Relaxed structures: Ag3In2

The crystal structure of Ag3In2 was changed from Fddd to R-3m or P-3m1. The composition was held, and the atoms and the lattice relaxed within each structure's symmetry.

Ag3In2 (Fddd), unstable to distortion according to a learned potential, relaxed in r2SCAN (VASP):
{"group": "Fddd", "origin": 2, "cell": {"a": 3.082, "b": 9.881, "c": 26.358}, "sites": [["Ag", "8b", 0.125, 0.125, 0.625], ["Ag", "16g", 0.125, 0.125, 0.0273], ["In", "16g", 0.125, 0.125, 0.4293]]}

Ag3In2 (Fddd), unstable to distortion according to a learned potential, relaxed in PBEsol (VASP):
{"group": "Fddd", "origin": 2, "cell": {"a": 3.043, "b": 9.772, "c": 26.043}, "sites": [["Ag", "8a", 0.125, 0.125, 0.125], ["Ag", "16g", 0.125, 0.125, 0.5275], ["In", "16g", 0.125, 0.125, 0.3205]]}
